Relaxed structures: AuIn2

A uniaxial stress strained AuIn2 along [110]. Positive strain is tensile. The atoms and the rest of the lattice relaxed, so that the only stress is the imposed one.

AuIn2 (Fm-3m), -2% uniaxial strain along [110], relaxed in PBEsol (our DFT code):
{"group": "Immm", "cell": {"a": 4.528, "b": 4.636, "c": 6.609}, "sites": [["Au", "2a", 0, 0, 0], ["In", "4j", 0, 0.5, 0.2469]]}

AuIn2 (Fm-3m), -2% uniaxial strain along [110], relaxed in PBE (CP2K):
{"group": "Immm", "cell": {"a": 4.633, "b": 4.744, "c": 6.761}, "sites": [["Au", "2a", 0, 0, 0], ["In", "4j", 0, 0.5, 0.2471]]}

AuIn2 (Fm-3m), -1% uniaxial strain along [110], relaxed in PBEsol (our DFT code):
{"group": "Immm", "cell": {"a": 4.574, "b": 4.628, "c": 6.57}, "sites": [["Au", "2a", 0, 0, 0], ["In", "4j", 0, 0.5, 0.2485]]}

AuIn2 (Fm-3m), -1% uniaxial strain along [110], relaxed in PBE (CP2K):
{"group": "Immm", "cell": {"a": 4.68, "b": 4.735, "c": 6.725}, "sites": [["Au", "2a", 0, 0, 0], ["In", "4j", 0, 0.5, 0.2486]]}

AuIn2 (Fm-3m), +1% uniaxial strain along [110], relaxed in PBEsol (our DFT code):
{"group": "Immm", "cell": {"a": 4.613, "b": 4.666, "c": 6.503}, "sites": [["Au", "2a", 0, 0, 0], ["In", "4j", 0, 0.5, 0.2487]]}

AuIn2 (Fm-3m), +1% uniaxial strain along [110], relaxed in PBE (CP2K):
{"group": "Immm", "cell": {"a": 4.723, "b": 4.775, "c": 6.645}, "sites": [["Au", "2a", 0, 0, 0], ["In", "4j", 0, 0.5, 0.2488]]}

AuIn2 (Fm-3m), +2% uniaxial strain along [110], relaxed in PBEsol (our DFT code):
{"group": "Immm", "cell": {"a": 4.607, "b": 4.712, "c": 6.475}, "sites": [["Au", "2a", 0, 0, 0], ["In", "4j", 0, 0.5, 0.2475]]}

AuIn2 (Fm-3m), +2% uniaxial strain along [110], relaxed in r2SCAN (our DFT code):
{"group": "Immm", "cell": {"a": 4.634, "b": 4.736, "c": 6.502}, "sites": [["Au", "2a", 0, 0, 0], ["In", "4j", 0, 0.5, 0.2477]]}

AuIn2 (Fm-3m), +2% uniaxial strain along [110], relaxed in PBE (CP2K):
{"group": "Immm", "cell": {"a": 4.719, "b": 4.822, "c": 6.61}, "sites": [["Au", "2a", 0, 0, 0], ["In", "4j", 0, 0.5, 0.2478]]}

AuIn2 (Fm-3m), +2% uniaxial strain along [110], other dimensions held, relaxed in PBEsol (our DFT code):
{"group": "Immm", "cell": {"a": 4.62, "b": 4.712, "c": 6.534}, "sites": [["Au", "2a", 0, 0, 0], ["In", "4j", 0, 0.5, 0.2478]]}

AuIn2 (Fm-3m), +2% uniaxial strain along [110], other dimensions held, relaxed in PBE (CP2K):
{"group": "Immm", "cell": {"a": 4.728, "b": 4.822, "c": 6.686}, "sites": [["Au", "2a", 0, 0, 0], ["In", "4j", 0, 0.5, 0.2479]]}
